Relaxed structures: Sn3N4

In Sn3N4, one N atom in 16 (site 2 of 4) was replaced by C, O or S. All runs used one cell of 28 atoms, in which the atoms and the lattice relaxed.

C substituting for N (site 2 of 4) in Sn3N4 (P31c), 1 in 16, spin-polarized, relaxed in PBE:
{"group": "P3", "cell": {"a": 9.292, "c": 6.568}, "sites": [["C", "1a", 0, 0, 0.998], ["N", "1a", 0, 0, 0.4919], ["N", "1b", "1/3", "2/3", 0.1251], ["N", "1c", "2/3", "1/3", 0.6176], ["N", "3d", 0.0117, 0.3304, 0.2404], ["N", "3d", 0.0426, 0.6615, 0.4653], ["N", "3d", 0.33, 0.0147, 0.7371], ["N", "3d", 0.393, 0.3429, 0.9674], ["Sn", "3d", 0.0839, 0.2553, 0.4965], ["Sn", "3d", 0.0863, 0.5784, 0.1922], ["Sn", "3d", 0.2592, 0.0877, 0.998], ["Sn", "3d", 0.5095, 0.4218, 0.6896]]}

O substituting for N (site 2 of 4) in Sn3N4 (P31c), 1 in 16, relaxed in PBE:
{"group": "P3", "cell": {"a": 9.241, "c": 6.682}, "sites": [["N", "1a", 0, 0, 0.5093], ["N", "1b", "1/3", "2/3", 0.8716], ["N", "1c", "2/3", "1/3", 0.3663], ["N", "3d", 0.0168, 0.6885, 0.7635], ["N", "3d", 0.0419, 0.3826, 0.5344], ["N", "3d", 0.3273, 0.3131, 0.2642], ["N", "3d", 0.3803, 0.0392, 0.035], ["O", "1a", 0, 0, 0.0079], ["Sn", "3d", 0.0839, 0.8307, 0.5043], ["Sn", "3d", 0.0863, 0.5069, 0.8051], ["Sn", "3d", 0.261, 0.1751, 0.0042], ["Sn", "3d", 0.5066, 0.0845, 0.3069]]}

S substituting for N (site 2 of 4) in Sn3N4 (P31c), 1 in 16, relaxed in PBE:
{"group": "P3", "cell": {"a": 9.412, "c": 6.653}, "sites": [["N", "1a", 0, 0, 0.5265], ["N", "1b", "1/3", "2/3", 0.872], ["N", "1c", "2/3", "1/3", 0.3822], ["N", "3d", 0.0229, 0.682, 0.7554], ["N", "3d", 0.0415, 0.3732, 0.5338], ["N", "3d", 0.3372, 0.3159, 0.2677], ["N", "3d", 0.408, 0.0578, 0.0278], ["S", "1a", 0, 0, 0.0322], ["Sn", "3d", 0.0777, 0.8293, 0.5005], ["Sn", "3d", 0.0917, 0.5038, 0.8009], ["Sn", "3d", 0.2992, 0.1981, 0.9946], ["Sn", "3d", 0.507, 0.0886, 0.3177]]}
